Trigonal Pt4SeS7 from first principles

This crystal was built from PtSe2 (P-3m1) by replacing 87.5% of the Se by S in an ordered pattern.

How was it computed?
Structure relaxed by PBE+D3(BJ) in the program VASP. Relaxed separately: the machine-learned potential PET-OMat-S+D3(BJ).

Computing times, on virtual CPUs of a shared server
Method | k-points | One run
PBE+D3(BJ) (VASP) | 6×4×4 | 2 min on 1 CPU
r2SCAN (VASP) | 6×4×4 | 2.4 min on 2 CPUs
PET-OMat-S+D3(BJ) | n/a | under 1 s on 1 CPU
One run is the wall time to compute the 12-atom cell from scratch, at fixed geometry with those k-points, plus any analysis of its bands, orbitals and charges, which differs between methods.

The formation energy's elemental references include the S8 molecule.

Where are the atoms?
data_Pt4SeS7
_symmetry_space_group_name_H-M 'P3m1'
_symmetry_Int_Tables_number 156
_cell_length_a 7.202
_cell_length_b 7.202
_cell_length_c 4.712
_cell_angle_alpha 90
_cell_angle_beta 90
_cell_angle_gamma 120
loop_
_atom_site_label
_atom_site_fract_x
_atom_site_fract_y
_atom_site_fract_z
S1 0.3331 0.1665 0.2525
S2 0.3333 0.6667 0.2702
S3 0.0017 0.5008 0.7488
Se1 0 0 0.7168
Pt1 0.1686 0.3371 0.0031
Pt2 0.6667 0.3333 0.9999

What is known of its stability?
At 0 K, PBE+D3(BJ) finds no imaginary vibration at the zone centre.

What does the calculation predict?
Formation energy (eV/atom): PBE+D3(BJ) gives −0.450, PET-OMat-S+D3(BJ) gives −0.473
Volume per atom (Å³): PBE+D3(BJ) gives 17.64, PET-OMat-S+D3(BJ) gives 17.63
Bulk modulus (GPa): PBE+D3(BJ) gives 60, PET-OMat-S+D3(BJ) gives 63
Highest TO phonon at Γ (cm⁻¹): PBE+D3(BJ) gives 351, PET-OMat-S+D3(BJ) gives 347

It has no band gap in PBE+D3(BJ).